Relaxed structures: NbNiGe2Si2

Hydrostatic pressure was applied to NbNiGe2Si2. The atoms and the lattice relaxed at each pressure.

NbNiGe2Si2 (C2), unstable to distortion according to a learned potential, relaxed in r2SCAN (GPAW):
{"group": "C2", "cell": {"a": 4.636, "b": 8.55, "c": 4.961, "beta": 115.15}, "sites": [["Ge", "2a", 0, 0.1613, 0], ["Ge", "2b", 0, 0.5894, 0.5], ["Nb", "2a", 0, 0.4816, 0], ["Ni", "2b", 0, 0.2915, 0.5], ["Si", "2a", 0, 0.825, 0], ["Si", "2b", 0, 0.9012, 0.5]]}

NbNiGe2Si2 (C2), at 5 GPa, relaxed in PBEsol (VASP):
{"group": "C2", "cell": {"a": 4.624, "b": 8.145, "c": 4.97, "beta": 115.84}, "sites": [["Ge", "2a", 0, 0.1623, 0], ["Ge", "2b", 0, 0.5868, 0.5], ["Nb", "2a", 0, 0.4897, 0], ["Ni", "2b", 0, 0.2705, 0.5], ["Si", "2a", 0, 0.8291, 0], ["Si", "2b", 0, 0.9116, 0.5]]}

NbNiGe2Si2 (C2), at 10 GPa, relaxed in PBEsol (VASP):
{"group": "C2", "cell": {"a": 4.594, "b": 8.024, "c": 4.94, "beta": 116.05}, "sites": [["Ge", "2a", 0, 0.1628, 0], ["Ge", "2b", 0, 0.5866, 0.5], ["Nb", "2a", 0, 0.4916, 0], ["Ni", "2b", 0, 0.2657, 0.5], ["Si", "2a", 0, 0.83, 0], ["Si", "2b", 0, 0.9134, 0.5]]}

NbNiGe2Si2 (C2), at 20 GPa, relaxed in PBEsol (VASP):
{"group": "C2", "cell": {"a": 4.529, "b": 7.865, "c": 4.863, "beta": 115.88}, "sites": [["Ge", "2a", 0, 0.162, 0], ["Ge", "2b", 0, 0.588, 0.5], ["Nb", "2a", 0, 0.4918, 0], ["Ni", "2b", 0, 0.2628, 0.5], ["Si", "2a", 0, 0.8297, 0], ["Si", "2b", 0, 0.9157, 0.5]]}

NbNiGe2Si2 (C2), at 20 GPa, relaxed in r2SCAN (GPAW):
{"group": "C2", "cell": {"a": 4.531, "b": 7.925, "c": 4.873, "beta": 115.83}, "sites": [["Ge", "2a", 0, 0.1626, 0], ["Ge", "2b", 0, 0.5884, 0.5], ["Nb", "2a", 0, 0.492, 0], ["Ni", "2b", 0, 0.264, 0.5], ["Si", "2a", 0, 0.8301, 0], ["Si", "2b", 0, 0.9129, 0.5]]}
